Relaxed structures: PdCu

In PdCu, every Pd atom was replaced by Ni, Ag or Pt. Each began in the structure of PdCu, and the atoms and the lattice relaxed within its symmetry.

NiCu (Pm-3m), spin-polarized, relaxed in SCAN (VASP):
{"group": "Pm-3m", "cell": {"a": 2.78}, "sites": [["Cu", "1b", 0.5, 0.5, 0.5], ["Ni", "1a", 0, 0, 0]]}

AgCu (Pm-3m), relaxed in LDA (VASP):
{"group": "Pm-3m", "cell": {"a": 3.004}, "sites": [["Ag", "1a", 0, 0, 0], ["Cu", "1b", 0.5, 0.5, 0.5]]}

AgCu (Pm-3m), relaxed in SCAN (VASP):
{"group": "Pm-3m", "cell": {"a": 3.051}, "sites": [["Ag", "1a", 0, 0, 0], ["Cu", "1b", 0.5, 0.5, 0.5]]}

AgCu (Pm-3m), relaxed in HISS (our DFT code):
{"group": "Pm-3m", "cell": {"a": 3.105}, "sites": [["Ag", "1a", 0, 0, 0], ["Cu", "1b", 0.5, 0.5, 0.5]]}

AgCu (Pm-3m), relaxed in WC (SIESTA):
{"group": "Pm-3m", "cell": {"a": 3.051}, "sites": [["Ag", "1a", 0, 0, 0], ["Cu", "1b", 0.5, 0.5, 0.5]]}

PtCu (Pm-3m), relaxed in SCAN (VASP):
{"group": "Pm-3m", "cell": {"a": 2.961}, "sites": [["Cu", "1b", 0.5, 0.5, 0.5], ["Pt", "1a", 0, 0, 0]]}

PtCu (Pm-3m), relaxed in HISS (our DFT code):
{"group": "Pm-3m", "cell": {"a": 2.993}, "sites": [["Cu", "1b", 0.5, 0.5, 0.5], ["Pt", "1a", 0, 0, 0]]}

PtCu (Pm-3m), relaxed in WC (SIESTA):
{"group": "Pm-3m", "cell": {"a": 2.987}, "sites": [["Cu", "1b", 0.5, 0.5, 0.5], ["Pt", "1a", 0, 0, 0]]}

AgCu (Pm-3m), held on the lattice of PdCu, relaxed in LDA (VASP):
{"group": "Pm-3m", "cell": {"a": 2.934}, "sites": [["Ag", "1a", 0, 0, 0], ["Cu", "1b", 0.5, 0.5, 0.5]]}

AgCu (Pm-3m), held on the lattice of PdCu, relaxed in SCAN (VASP):
{"group": "Pm-3m", "cell": {"a": 2.965}, "sites": [["Ag", "1a", 0, 0, 0], ["Cu", "1b", 0.5, 0.5, 0.5]]}

AgCu (Pm-3m), held on the lattice of PdCu, relaxed in HISS (our DFT code):
{"group": "Pm-3m", "cell": {"a": 3.001}, "sites": [["Ag", "1a", 0, 0, 0], ["Cu", "1b", 0.5, 0.5, 0.5]]}

AgCu (Pm-3m), held on the lattice of PdCu, relaxed in WC (SIESTA):
{"group": "Pm-3m", "cell": {"a": 2.966}, "sites": [["Ag", "1a", 0, 0, 0], ["Cu", "1b", 0.5, 0.5, 0.5]]}
